Relaxed structures: SrTi2GeO6

Hydrostatic pressure was applied to SrTi2GeO6. The atoms and the lattice relaxed at each pressure.

SrTi2GeO6 (P4/mmm), at 2 GPa, relaxed in PBEsol:
{"group": "P4/mmm", "cell": {"a": 3.854, "c": 7.697}, "sites": [["Ge", "1a", 0, 0, 0], ["O", "1c", 0.5, 0.5, 0], ["O", "1d", 0.5, 0.5, 0.5], ["O", "4i", 0, 0.5, 0.2474], ["Sr", "1b", 0, 0, 0.5], ["Ti", "2h", 0.5, 0.5, 0.2466]]}

SrTi2GeO6 (P4/mmm), at 4 GPa, relaxed in PBEsol:
{"group": "P4/mmm", "cell": {"a": 3.841, "c": 7.672}, "sites": [["Ge", "1a", 0, 0, 0], ["O", "1c", 0.5, 0.5, 0], ["O", "1d", 0.5, 0.5, 0.5], ["O", "4i", 0, 0.5, 0.2474], ["Sr", "1b", 0, 0, 0.5], ["Ti", "2h", 0.5, 0.5, 0.2467]]}

SrTi2GeO6 (P4/mmm), at 6 GPa, relaxed in PBEsol:
{"group": "P4/mmm", "cell": {"a": 3.829, "c": 7.648}, "sites": [["Ge", "1a", 0, 0, 0], ["O", "1c", 0.5, 0.5, 0], ["O", "1d", 0.5, 0.5, 0.5], ["O", "4i", 0, 0.5, 0.2474], ["Sr", "1b", 0, 0, 0.5], ["Ti", "2h", 0.5, 0.5, 0.2468]]}
